Crystal record: TaW6Al (R-3m)

The starting structure is that of TaW3 (Fm-3m), with half of the Ta replaced by Al in one ordered arrangement.

Our DFT code relaxed the cell in r2SCAN, with our DFT code's soft PAW datasets, plane waves to 500 eV, Gaussian smearing of 0.1 eV. A copy was also relaxed with the hybrid HSE06 (our DFT code), PBEsol (our DFT code) and the machine-learned potential PET-OMat-S.

Computing times, on virtual CPUs of a shared AMD EPYC server
Method | k-points | One run
r2SCAN (our DFT code) | 9×9×9 | 58 s on 1 CPU
PBEsol (our DFT code) | 9×9×9 | 48 s on 1 CPU
r2SCAN+SOC (our DFT code) | 9×9×9 | 76 s on 2 CPUs
MS1 (VASP) | 9×9×9 | not given
HSE06 (our DFT code) | 7×7×7 | 42 s on 6 CPUs
PET-OMat-S | n/a | under 1 s on 1 CPU
One run is the wall time to compute the 8-atom cell from scratch, at fixed geometry with those k-points, plus any analysis of its bands, orbitals and charges, which differs between methods.

HSE06 tends to make a metal's bands too wide and its moments too large, so a GGA is often nearer to measurement. The density of states is a broadened average over interpolated bands, and can be 20% or more from the value at the Fermi level itself.

The crystal is trigonal (R-3m). Its primitive cell in fractional coordinates:
a, b, c = 4.487, 4.487, 7.776 Å; α, β, γ = 90°, 106.77°, 120°
Al 0 0 0
Ta 0 0.5 0.5
W 0.7519 0.376 0.1279
W 0.2511 0.1256 0.3767
W 0.4943 0.7472 0.2415
W 0.7489 0.8744 0.6233
W 0.2481 0.624 0.8721
W 0.5057 0.2528 0.7585

Property | r2SCAN | HSE06 | PBEsol | PET-OMat-S
Formation energy (eV/atom) | 0.007 | 0.019 | 0.015 | 0.021
Volume per atom (Å³) | 15.98 | 15.91 | 15.75 | 16.23
Bulk modulus (GPa) | 273 | 284 | 275 | 254
Density of states at E_F (states/eV per atom) | 0.57 | 0.46 | 0.61 | n/a
Shear modulus (GPa) | 112 | 121 | 109 | 90
Debye temperature from elasticity (K) | 339 | 352 | 334 | 307
Highest phonon at Γ (cm⁻¹) | n/a | 319 | 313 | 302

It has no band gap in r2SCAN, and the states at the Fermi level are mainly W d. It has none in HSE06 either.

At 0 K, PBEsol finds no imaginary vibration at the zone centre.